Relaxed structures: VPt3Te8

In VPt3Te8, one Pt atom in 9 (site 2 of 2) was replaced by Hf, Ta or Bi. All runs used one cell of 36 atoms, in which the atoms and the lattice relaxed.

VPt3Te8 (P-3m1), spin-polarized, relaxed in r2SCAN+D3(BJ):
{"group": "P-3m1", "cell": {"a": 4.006, "c": 21.721}, "sites": [["Pt", "1b", 0, 0, 0.5], ["Pt", "2c", 0, 0, 0.2552], ["Te", "2d", "1/3", "2/3", 0.191], ["Te", "2d", "1/3", "2/3", 0.4369], ["Te", "2d", "1/3", "2/3", 0.6826], ["Te", "2d", "1/3", "2/3", 0.9307], ["V", "1a", 0, 0, 0]]}

Hf substituting for Pt (site 2 of 2) in VPt3Te8 (P-3m1), 1 in 9, spin-polarized, relaxed in rVV10:
{"group": "P-31m", "cell": {"a": 7.035, "c": 23.102}, "sites": [["Hf", "1b", 0, 0, 0.5], ["Pt", "2d", "1/3", "2/3", 0.5], ["Pt", "2e", 0, 0, 0.2469], ["Pt", "4h", "1/3", "2/3", 0.2484], ["Te", "6k", 0, 0.3299, 0.3089], ["Te", "6k", 0, 0.3332, 0.0659], ["Te", "6k", 0, 0.3342, 0.8137], ["Te", "6k", 0, 0.3464, 0.568], ["V", "1a", 0, 0, 0], ["V", "2c", "1/3", "2/3", 0]]}

Hf substituting for Pt (site 2 of 2) in VPt3Te8 (P-3m1), 1 in 9, spin-polarized, relaxed in r2SCAN+D3(BJ):
{"group": "P-31m", "cell": {"a": 6.904, "c": 22.756}, "sites": [["Hf", "1b", 0, 0, 0.5], ["Pt", "2d", "1/3", "2/3", 0.5], ["Pt", "2e", 0, 0, 0.2443], ["Pt", "4h", "1/3", "2/3", 0.2461], ["Te", "6k", 0, 0.3296, 0.3057], ["Te", "6k", 0, 0.3331, 0.0666], ["Te", "6k", 0, 0.3345, 0.8156], ["Te", "6k", 0, 0.349, 0.5676], ["V", "1a", 0, 0, 0], ["V", "2c", "1/3", "2/3", 0]]}

Ta substituting for Pt (site 2 of 2) in VPt3Te8 (P-3m1), 1 in 9, spin-polarized, relaxed in rVV10:
{"group": "P-31m", "cell": {"a": 7.033, "c": 22.919}, "sites": [["Pt", "2d", "1/3", "2/3", 0.5], ["Pt", "2e", 0, 0, 0.2496], ["Pt", "4h", "1/3", "2/3", 0.2505], ["Ta", "1b", 0, 0, 0.5], ["Te", "6k", 0, 0.3312, 0.3118], ["Te", "6k", 0, 0.3333, 0.0665], ["Te", "6k", 0, 0.3337, 0.812], ["Te", "6k", 0, 0.3367, 0.5665], ["V", "1a", 0, 0, 0], ["V", "2c", "1/3", "2/3", 0]]}

Ta substituting for Pt (site 2 of 2) in VPt3Te8 (P-3m1), 1 in 9, spin-polarized, relaxed in r2SCAN+D3(BJ):
{"group": "P-31m", "cell": {"a": 6.911, "c": 22.362}, "sites": [["Pt", "2d", "1/3", "2/3", 0.5], ["Pt", "2e", 0, 0, 0.2489], ["Pt", "4h", "1/3", "2/3", 0.25], ["Ta", "1b", 0, 0, 0.5], ["Te", "6k", 0, 0.3309, 0.3107], ["Te", "6k", 0, 0.3332, 0.0676], ["Te", "6k", 0, 0.3338, 0.8125], ["Te", "6k", 0, 0.3395, 0.5663], ["V", "1a", 0, 0, 0], ["V", "2c", "1/3", "2/3", 0]]}

Bi substituting for Pt (site 2 of 2) in VPt3Te8 (P-3m1), 1 in 9, spin-polarized, relaxed in rVV10:
{"group": "P-31m", "cell": {"a": 7.088, "c": 22.948}, "sites": [["Bi", "1b", 0, 0, 0.5], ["Pt", "2d", "1/3", "2/3", 0.5], ["Pt", "2e", 0, 0, 0.2471], ["Pt", "4h", "1/3", "2/3", 0.2489], ["Te", "6k", 0, 0.3298, 0.3093], ["Te", "6k", 0, 0.333, 0.0658], ["Te", "6k", 0, 0.3342, 0.8129], ["Te", "6k", 0, 0.3681, 0.5699], ["V", "1a", 0, 0, 0], ["V", "2c", "1/3", "2/3", 0]]}

Bi substituting for Pt (site 2 of 2) in VPt3Te8 (P-3m1), 1 in 9, spin-polarized, relaxed in r2SCAN+D3(BJ):
{"group": "P-31m", "cell": {"a": 6.956, "c": 22.49}, "sites": [["Bi", "1b", 0, 0, 0.5], ["Pt", "2d", "1/3", "2/3", 0.5], ["Pt", "2e", 0, 0, 0.2461], ["Pt", "4h", "1/3", "2/3", 0.2478], ["Te", "6k", 0, 0.33, 0.3077], ["Te", "6k", 0, 0.333, 0.0667], ["Te", "6k", 0, 0.3342, 0.8137], ["Te", "6k", 0, 0.3686, 0.5696], ["V", "1a", 0, 0, 0], ["V", "2c", "1/3", "2/3", 0]]}
